Orthorhombic Dy6Fe2Al from first principles

The starting structure is that of Gd6Co2Ga (Immm), with Gd replaced by Dy, Co replaced by Fe, and Ga replaced by Al.

Method
VASP relaxed the atoms and the lattice in PBE, with PBE PAW potentials (Al, Fe_pv, Dy_3), a 520 eV cutoff, Gaussian smearing of 0.1 eV and 4×4×4 k-points along the computed cell's own vectors. The spins are collinear and spin–orbit coupling is left out, so no moment has an orbital part. An atom's moment is the part within a sphere round it, so the atoms' moments needn't add up to the cell's. In a test, such moments on V to Ni lay typically 0.2 to 0.4 μB from measured ordered moments. In a test, a search of spin orders like the one below ended with antiparallel spins for three in four known antiferromagnets, and with parallel ones for seven in eight ferromagnets.

Computing times, on virtual CPUs of a shared server
Method | k-points | Work | Runs | Total CPU time
PBE (VASP) | 4×4×4 | 1 cell of 18 atoms, relaxed | 5 | 6.2 h
A total includes any relaxation, mostly from another method's geometry, and further runs for band edges, spin states, other properties or references, whose cells and meshes can differ.

The 4f electrons of Dy are frozen in the core, as in Dy³⁺, so no computed moment includes theirs. By Hund's rules the free ion has 10 μB, from spin and orbit together, and a crystal's field can lower that. The PBE formation energy is against the pure elements, each relaxed by the same method, and has no fitted corrections. In a test on known compounds, such values lay typically 0.05 eV per atom from measured enthalpies, and over 0.18 in one case of ten. It doesn't show whether the crystal is stable against other compounds.

Structure
The crystal is orthorhombic (Immm). Its 18-atom cell in POSCAR format:
Dy6Fe2Al
1.0
-4.7001 4.7707 4.9775
4.7001 -4.7707 4.9775
4.7001 4.7707 -4.9775
Al Fe Dy
2 4 12
Direct
0.5 0 0.5
0 0.5 0.5
0.1082 0.1082 0
0.8918 0.8918 0
0.6156 0.5 0.1156
0.3844 0.5 0.8844
0.1874 0.2143 0.4017
0.8126 0.7857 0.5983
0.8126 0.2143 0.0269
0.1874 0.7857 0.9731
0.5625 0.27 0.2925
0.9774 0.27 0.7075
0.4375 0.73 0.7075
0.0226 0.73 0.2925
0.3128 0.5166 0.2037
0.3128 0.1091 0.7963
0.6872 0.8909 0.2037
0.6872 0.4834 0.7963

Spin moments in μB, without the 4f electrons of Dy, in the same order of atoms:
PBE: 0.01 −0.01 1.26 1.26 1.52 1.52 −0.16 −0.16 −0.16 −0.16 −0.07 −0.07 −0.07 −0.07 −0.14 −0.14 −0.14 −0.14

Results
Net spin moment of the 18-atom cell, without the 4f electrons of Dy: PBE gives 3.89 μB
Formation energy: PBE gives −0.131 eV/atom
Volume: PBE gives 24.80 Å³ per atom

In PBE the state given has parallel spins, and no gap or one of under 0.1 eV. Its spins started with sizes of 3 μB on Fe. The crystal was first relaxed from a start with parallel spins, and two other patterns of signs were then tried at that geometry. The first state is the one given. The nearest other had antiparallel spins that don't cancel, with a net moment of 0.41 μB for this cell, and lay 8 meV per atom of Fe above it. So small a difference leaves the true order open. The relaxation kept the symmetry of the atoms and their starting spins. Any distortions of under 0.02 Å were then averaged out.